Relaxed structures: CsTlCu2Cl4

Films of CsTlCu2Cl4 with (010) faces were cut to different thicknesses. Each has the bulk's composition, and bare surfaces. Indices refer to the conventional cell of the ordered crystal (I222). The in-plane lattice was held at the bulk's, and all atoms relaxed.

CsTlCu2Cl4 (I222), relaxed in HSE06:
{"group": "I222", "cell": {"a": 7.568, "b": 7.998, "c": 8.74}, "sites": [["Cl", "8k", 0.2081, 0.3224, 0.7819], ["Cs", "2a", 0, 0, 0], ["Cu", "4j", 0, 0.5, 0.2133], ["Tl", "2c", 0, 0, 0.5]]}

The (010) surface of CsTlCu2Cl4 (I222), 4.0 Å film, relaxed in HSE06:
8
Lattice="8.7376 0 0 0 7.5696 0 0 0 15.8803" pbc="T T F"
Cl 6.766 1.722 6.718
Cl 1.971 5.848 6.718
Cu 1.918 0 7.94
Cu 6.82 0 7.94
Tl 0 3.785 7.94
Cs 4.369 3.785 7.94
Cl 1.971 1.722 9.163
Cl 6.766 5.848 9.163

The (010) surface of CsTlCu2Cl4 (I222), 4.0 Å film, relaxed in PBEsol:
8
Lattice="8.1032 0 0 0 7.3671 0 0 0 15.8803" pbc="T T F"
Cl 6.427 1.579 6.603
Cl 1.676 5.788 6.603
Cu 1.339 0 7.94
Cu 6.764 0 7.94
Tl 0 3.684 7.94
Cs 4.052 3.684 7.94
Cl 1.676 1.579 9.277
Cl 6.427 5.788 9.277

The (010) surface of CsTlCu2Cl4 (I222), 4.0 Å film, relaxed in r2SCAN:
8
Lattice="8.1349 0 0 0 7.5162 0 0 0 15.8803" pbc="T T F"
Cl 6.461 1.596 6.595
Cl 1.673 5.921 6.595
Cu 1.354 0 7.94
Cu 6.781 0 7.94
Tl 0 3.758 7.94
Cs 4.067 3.758 7.94
Cl 1.673 1.596 9.285
Cl 6.461 5.921 9.285

The (010) surface of CsTlCu2Cl4 (I222), 7.9 Å film, relaxed in HSE06:
16
Lattice="8.7376 0 0 0 7.5696 0 0 0 19.8471" pbc="T T F"
Cl 7.04 2.092 6.588
Cl 1.697 5.478 6.588
Cu 6.926 0.366 7.795
Cu 1.811 7.204 7.795
Cs 4.369 3.785 7.964
Tl 0 3.785 8.533
Cl 2.047 1.3 9.084
Cl 6.691 6.269 9.084
Cl 6.415 2.485 10.764
Cl 2.322 5.085 10.764
Tl 4.369 0 11.314
Cs 0 0 11.883
Cu 2.558 3.419 12.052
Cu 6.18 4.151 12.052
Cl 2.672 1.693 13.259
Cl 6.066 5.877 13.259

The (010) surface of CsTlCu2Cl4 (I222), 7.9 Å film, relaxed in PBEsol:
16
Lattice="8.1032 0 0 0 7.3671 0 0 0 19.8471" pbc="T T F"
Cl 6.784 1.906 6.566
Cl 1.319 5.461 6.566
Cs 4.052 3.684 7.8
Cu 6.828 0.294 7.896
Cu 1.275 7.073 7.896
Tl 0 3.684 8.657
Cl 1.806 1.229 9.245
Cl 6.297 6.138 9.245
Cl 5.858 2.455 10.602
Cl 2.246 4.912 10.602
Tl 4.052 0 11.19
Cs 0 0 12.048
Cu 2.776 3.389 11.951
Cu 5.327 3.978 11.951
Cl 2.733 1.777 13.281
Cl 5.37 5.59 13.281

The (010) surface of CsTlCu2Cl4 (I222), 7.9 Å film, relaxed in r2SCAN:
16
Lattice="8.1349 0 0 0 7.5162 0 0 0 19.8471" pbc="T T F"
Cl 6.822 1.878 6.541
Cl 1.313 5.639 6.541
Cs 4.067 3.758 7.725
Cu 6.838 0.263 7.891
Cu 1.297 7.253 7.891
Tl 0 3.758 8.62
Cl 1.822 1.269 9.259
Cl 6.313 6.247 9.259
Cl 5.889 2.489 10.588
Cl 2.246 5.027 10.588
Tl 4.067 0 11.227
Cu 2.771 3.495 11.956
Cu 5.364 4.021 11.956
Cs 0 0 12.123
Cl 2.754 1.88 13.306
Cl 5.38 5.636 13.306

The (010) surface of CsTlCu2Cl4 (I222), 11.9 Å film, relaxed in HSE06:
24
Lattice="8.7376 0 0 0 7.5696 0 0 0 23.8139" pbc="T T F"
Cl 7.102 1.946 6.642
Cl 1.636 5.624 6.642
Cs 4.369 3.785 7.786
Cu 6.925 0.261 7.911
Cu 1.813 7.309 7.911
Tl 0 3.785 8.498
Cl 2.106 1.391 9.22
Cl 6.632 6.178 9.22
Cl 6.243 2.221 10.494
Cl 2.495 5.348 10.494
Cs 0 0 11.907
Tl 4.369 0 11.907
Cu 2.569 3.785 11.907
Cu 6.168 3.785 11.907
Cl 2.495 2.221 13.32
Cl 6.243 5.348 13.32
Cl 6.632 1.391 14.594
Cl 2.106 6.178 14.594
Tl 0 3.785 15.316
Cu 1.813 0.261 15.903
Cu 6.925 7.309 15.903
Cs 4.369 3.785 16.028
Cl 1.636 1.946 17.172
Cl 7.102 5.624 17.172

The (010) surface of CsTlCu2Cl4 (I222), 11.9 Å film, relaxed in PBEsol:
24
Lattice="8.1032 0 0 0 7.3671 0 0 0 23.8139" pbc="T T F"
Cl 6.95 1.87 6.795
Cl 1.153 5.497 6.795
Cs 4.052 3.684 7.685
Cu 6.814 0.233 8.1
Cu 1.289 7.134 8.1
Tl 0 3.684 8.922
Cl 1.985 1.291 9.382
Cl 6.118 6.076 9.382
Cl 5.629 2.226 10.43
Cl 2.474 5.141 10.43
Cs 0 0 11.907
Tl 4.052 0 11.907
Cu 2.756 3.684 11.907
Cu 5.347 3.684 11.907
Cl 2.474 2.226 13.384
Cl 5.629 5.141 13.384
Cl 6.118 1.291 14.432
Cl 1.985 6.076 14.432
Tl 0 3.684 14.892
Cu 1.289 0.233 15.714
Cu 6.814 7.134 15.714
Cs 4.052 3.684 16.129
Cl 1.153 1.87 17.019
Cl 6.95 5.497 17.019

The (010) surface of CsTlCu2Cl4 (I222), 11.9 Å film, relaxed in r2SCAN:
24
Lattice="8.1349 0 0 0 7.5162 0 0 0 23.8139" pbc="T T F"
Cl 7.009 1.887 6.751
Cl 1.125 5.629 6.751
Cs 4.067 3.758 7.589
Cu 6.832 0.229 8.049
Cu 1.303 7.287 8.049
Tl 0 3.758 8.905
Cl 2.012 1.308 9.337
Cl 6.123 6.208 9.337
Cl 5.644 2.283 10.423
Cl 2.491 5.233 10.423
Cs 0 0 11.907
Tl 4.067 0 11.907
Cu 2.754 3.758 11.907
Cu 5.38 3.758 11.907
Cl 2.491 2.283 13.391
Cl 5.644 5.233 13.391
Cl 6.123 1.308 14.477
Cl 2.012 6.208 14.477
Tl 0 3.758 14.908
Cu 1.303 0.229 15.765
Cu 6.832 7.287 15.765
Cs 4.067 3.758 16.225
Cl 1.125 1.887 17.063
Cl 7.009 5.629 17.063
